Relaxed structures: MgAl

In MgAl, one Al atom in 16 was replaced by Ge, In or Sn. All runs used one cell of 32 atoms, in which the atoms and the lattice relaxed.

Ge substituting for Al in MgAl (R-3m), 1 in 16, relaxed in PBE (Quantum ESPRESSO):
{"group": "R-3m", "cell": {"a": 12.257, "c": 14.422}, "sites": [["Al", "9e", 0, 0.5, 0], ["Al", "18f", 0, 0.2542, 0], ["Al", "18h", 0.0824, 0.1648, 0.6681], ["Ge", "3a", 0, 0, 0], ["Mg", "3b", 0, 0, 0.5], ["Mg", "9d", 0, 0.5, 0.5], ["Mg", "18g", 0, 0.2494, 0.5], ["Mg", "18h", 0.0837, 0.1673, 0.1641]]}

In substituting for Al in MgAl (R-3m), 1 in 16, relaxed in PBE (Quantum ESPRESSO):
{"group": "R-3m", "cell": {"a": 12.318, "c": 14.494}, "sites": [["Al", "9e", 0, 0.5, 0], ["Al", "18f", 0, 0.2595, 0], ["Al", "18h", 0.0826, 0.1652, 0.6672], ["In", "3a", 0, 0, 0], ["Mg", "3b", 0, 0, 0.5], ["Mg", "9d", 0, 0.5, 0.5], ["Mg", "18g", 0, 0.2484, 0.5], ["Mg", "18h", 0.085, 0.1701, 0.1672]]}

Sn substituting for Al in MgAl (R-3m), 1 in 16, relaxed in PBE (Quantum ESPRESSO):
{"group": "R-3m", "cell": {"a": 12.311, "c": 14.512}, "sites": [["Al", "9e", 0, 0.5, 0], ["Al", "18f", 0, 0.2595, 0], ["Al", "18h", 0.0824, 0.1648, 0.6674], ["Mg", "3b", 0, 0, 0.5], ["Mg", "9d", 0, 0.5, 0.5], ["Mg", "18g", 0, 0.2484, 0.5], ["Mg", "18h", 0.0852, 0.1704, 0.1673], ["Sn", "3a", 0, 0, 0]]}
